Relaxed structures: Ga5P2As2Sb

Biaxial strain was applied to Ga5P2As2Sb in the (001) plane. Positive strain is tensile. Indices refer to the conventional cell of the ordered crystal (Cm). The atoms and the rest of the lattice relaxed, so that the only stress is the imposed one.

Ga5P2As2Sb (Cm), relaxed in PBEsol (VASP):
{"group": "Cm", "cell": {"a": 13.257, "b": 4.002, "c": 9.799, "beta": 119.51}, "sites": [["As", "2a", 0.3028, 0.5, 0.9596], ["As", "2a", 0.3974, 0, 0.3504], ["Ga", "2a", 0.0014, 0, 0.9967], ["Ga", "2a", 0.0892, 0.5, 0.3721], ["Ga", "2a", 0.1988, 0, 0.8137], ["Ga", "2a", 0.2933, 0.5, 0.2038], ["Ga", "2a", 0.4168, 0, 0.6129], ["P", "2a", 0.0047, 0, 0.7569], ["P", "2a", 0.0949, 0.5, 0.1361], ["Sb", "2a", 0.2006, 0, 0.5478]]}

Ga5P2As2Sb (Cm), -1% biaxial strain in the (001) plane, relaxed in PBEsol (VASP):
{"group": "Cm", "cell": {"a": 13.125, "b": 3.962, "c": 9.808, "beta": 118.86}, "sites": [["As", "2a", 0.3027, 0.5, 0.96], ["As", "2a", 0.3973, 0, 0.3511], ["Ga", "2a", 0.0015, 0, 0.9964], ["Ga", "2a", 0.0893, 0.5, 0.3715], ["Ga", "2a", 0.199, 0, 0.8134], ["Ga", "2a", 0.2936, 0.5, 0.2038], ["Ga", "2a", 0.4169, 0, 0.6128], ["P", "2a", 0.0044, 0, 0.757], ["P", "2a", 0.0949, 0.5, 0.1361], ["Sb", "2a", 0.2002, 0, 0.5479]]}

Ga5P2As2Sb (Cm), +1% biaxial strain in the (001) plane, relaxed in PBEsol (VASP):
{"group": "Cm", "cell": {"a": 13.39, "b": 4.042, "c": 9.793, "beta": 120.17}, "sites": [["As", "2a", 0.3029, 0.5, 0.9593], ["As", "2a", 0.3975, 0, 0.3497], ["Ga", "2a", 0.0012, 0, 0.9969], ["Ga", "2a", 0.0891, 0.5, 0.3728], ["Ga", "2a", 0.1986, 0, 0.8139], ["Ga", "2a", 0.293, 0.5, 0.2038], ["Ga", "2a", 0.4168, 0, 0.6129], ["P", "2a", 0.005, 0, 0.7567], ["P", "2a", 0.0949, 0.5, 0.1361], ["Sb", "2a", 0.201, 0, 0.5478]]}

Ga5P2As2Sb (Cm), +2% biaxial strain in the (001) plane, relaxed in PBEsol (VASP):
{"group": "Cm", "cell": {"a": 13.523, "b": 4.082, "c": 9.789, "beta": 120.84}, "sites": [["As", "2a", 0.1024, 0.5, 0.6509], ["As", "2a", 0.1971, 0, 0.0409], ["Ga", "2a", 0.0834, 0.5, 0.387], ["Ga", "2a", 0.2072, 0, 0.7963], ["Ga", "2a", 0.3015, 0.5, 0.1858], ["Ga", "2a", 0.411, 0, 0.6266], ["Ga", "2a", 0.4988, 0.5, 0.0029], ["P", "2a", 0.4051, 0, 0.8638], ["P", "2a", 0.4948, 0.5, 0.2434], ["Sb", "2a", 0.2988, 0.5, 0.4523]]}

Ga5P2As2Sb (Cm), +2% biaxial strain in the (001) plane, other dimensions held, relaxed in PBEsol (VASP):
{"group": "Cm", "cell": {"a": 13.523, "b": 4.082, "c": 9.847, "beta": 120.0}, "sites": [["As", "2a", 0.1025, 0.5, 0.6506], ["As", "2a", 0.1974, 0, 0.0413], ["Ga", "2a", 0.0835, 0.5, 0.3871], ["Ga", "2a", 0.2069, 0, 0.7964], ["Ga", "2a", 0.3016, 0.5, 0.1862], ["Ga", "2a", 0.4107, 0, 0.6265], ["Ga", "2a", 0.4985, 0.5, 0.0027], ["P", "2a", 0.4049, 0, 0.8634], ["P", "2a", 0.4949, 0.5, 0.2433], ["Sb", "2a", 0.2991, 0.5, 0.4526]]}
